Relaxed structures: Ba2ZrTiO6

Biaxial strain was applied to Ba2ZrTiO6 in the (110) plane. Positive strain is tensile. Indices refer to the conventional cell of the ordered crystal (P4/mmm). On the cubic axes of the simpler crystal in which Ti and Zr aren't told apart, (110) is of the type {100}. The atoms and the rest of the lattice relaxed, so that the only stress is the imposed one.

Ba2ZrTiO6 (P4/mmm), -2% biaxial strain in the (110) plane, relaxed in r2SCAN (VASP):
{"group": "Cmmm", "cell": {"a": 8.017, "b": 8.288, "c": 4.044}, "sites": [["Ba", "4f", 0.25, 0.25, 0.5], ["O", "2c", 0, 0.5, 0.5], ["O", "2d", 0, 0, 0.5], ["O", "4g", 0.2414, 0, 0], ["O", "4i", 0, 0.2428, 0], ["Ti", "2a", 0, 0, 0], ["Zr", "2b", 0, 0.5, 0]]}

Ba2ZrTiO6 (P4/mmm), -2% biaxial strain in the (110) plane, relaxed in PBEsol (VASP):
{"group": "Cmmm", "cell": {"a": 7.969, "b": 8.234, "c": 4.02}, "sites": [["Ba", "4f", 0.25, 0.25, 0.5], ["O", "2c", 0, 0.5, 0.5], ["O", "2d", 0, 0, 0.5], ["O", "4g", 0.2415, 0, 0], ["O", "4i", 0, 0.2427, 0], ["Ti", "2a", 0, 0, 0], ["Zr", "2b", 0, 0.5, 0]]}

Ba2ZrTiO6 (P4/mmm), -1% biaxial strain in the (110) plane, relaxed in r2SCAN (VASP):
{"group": "Cmmm", "cell": {"a": 8.099, "b": 8.232, "c": 4.085}, "sites": [["Ba", "4f", 0.25, 0.25, 0.5], ["O", "2c", 0, 0.5, 0.5], ["O", "2d", 0, 0, 0.5], ["O", "4g", 0.2417, 0, 0], ["O", "4i", 0, 0.2424, 0], ["Ti", "2a", 0, 0, 0], ["Zr", "2b", 0, 0.5, 0]]}

Ba2ZrTiO6 (P4/mmm), -1% biaxial strain in the (110) plane, relaxed in PBEsol (VASP):
{"group": "Cmmm", "cell": {"a": 8.05, "b": 8.181, "c": 4.061}, "sites": [["Ba", "4f", 0.25, 0.25, 0.5], ["O", "2c", 0, 0.5, 0.5], ["O", "2d", 0, 0, 0.5], ["O", "4g", 0.2417, 0, 0], ["O", "4i", 0, 0.2424, 0], ["Ti", "2a", 0, 0, 0], ["Zr", "2b", 0, 0.5, 0]]}

Ba2ZrTiO6 (P4/mmm), +1% biaxial strain in the (110) plane, relaxed in r2SCAN (VASP):
{"group": "Cmmm", "cell": {"a": 8.132, "b": 8.262, "c": 4.168}, "sites": [["Ba", "4f", 0.25, 0.25, 0.5], ["O", "2c", 0, 0.5, 0.5], ["O", "2d", 0, 0, 0.5], ["O", "4g", 0.2417, 0.5, 0], ["O", "4i", 0, 0.2576, 0], ["Ti", "2b", 0, 0.5, 0], ["Zr", "2a", 0, 0, 0]]}

Ba2ZrTiO6 (P4/mmm), +1% biaxial strain in the (110) plane, relaxed in PBEsol (VASP):
{"group": "Cmmm", "cell": {"a": 8.085, "b": 8.213, "c": 4.143}, "sites": [["Ba", "4f", 0.25, 0.25, 0.5], ["O", "2c", 0, 0.5, 0.5], ["O", "2d", 0, 0, 0.5], ["O", "4g", 0.2417, 0.5, 0], ["O", "4i", 0, 0.2576, 0], ["Ti", "2b", 0, 0.5, 0], ["Zr", "2a", 0, 0, 0]]}

Ba2ZrTiO6 (P4/mmm), +2% biaxial strain in the (110) plane, relaxed in r2SCAN (VASP):
{"group": "Cmmm", "cell": {"a": 8.086, "b": 8.344, "c": 4.209}, "sites": [["Ba", "4f", 0.25, 0.25, 0.5], ["O", "2c", 0, 0.5, 0.5], ["O", "2d", 0, 0, 0.5], ["O", "4g", 0.2414, 0.5, 0], ["O", "4i", 0, 0.2572, 0], ["Ti", "2b", 0, 0.5, 0], ["Zr", "2a", 0, 0, 0]]}

Ba2ZrTiO6 (P4/mmm), +2% biaxial strain in the (110) plane, relaxed in PBEsol (VASP):
{"group": "Cmmm", "cell": {"a": 8.041, "b": 8.294, "c": 4.184}, "sites": [["Ba", "4f", 0.25, 0.25, 0.5], ["O", "2c", 0, 0.5, 0.5], ["O", "2d", 0, 0, 0.5], ["O", "4g", 0.2414, 0.5, 0], ["O", "4i", 0, 0.2572, 0], ["Ti", "2b", 0, 0.5, 0], ["Zr", "2a", 0, 0, 0]]}

Ba2ZrTiO6 (P4/mmm), +2% biaxial strain in the (110) plane, other dimensions held, relaxed in r2SCAN (VASP):
{"group": "Cmmm", "cell": {"a": 8.181, "b": 8.344, "c": 4.209}, "sites": [["Ba", "4f", 0.25, 0.25, 0.5], ["O", "2c", 0, 0.5, 0.5], ["O", "2d", 0, 0, 0.5], ["O", "4g", 0.2416, 0.5, 0], ["O", "4i", 0, 0.2574, 0], ["Ti", "2b", 0, 0.5, 0], ["Zr", "2a", 0, 0, 0]]}

Ba2ZrTiO6 (P4/mmm), +2% biaxial strain in the (110) plane, other dimensions held, relaxed in PBEsol (VASP):
{"group": "Cmmm", "cell": {"a": 8.131, "b": 8.294, "c": 4.184}, "sites": [["Ba", "4f", 0.25, 0.25, 0.5], ["O", "2c", 0, 0.5, 0.5], ["O", "2d", 0, 0, 0.5], ["O", "4g", 0.2416, 0.5, 0], ["O", "4i", 0, 0.2574, 0], ["Ti", "2b", 0, 0.5, 0], ["Zr", "2a", 0, 0, 0]]}
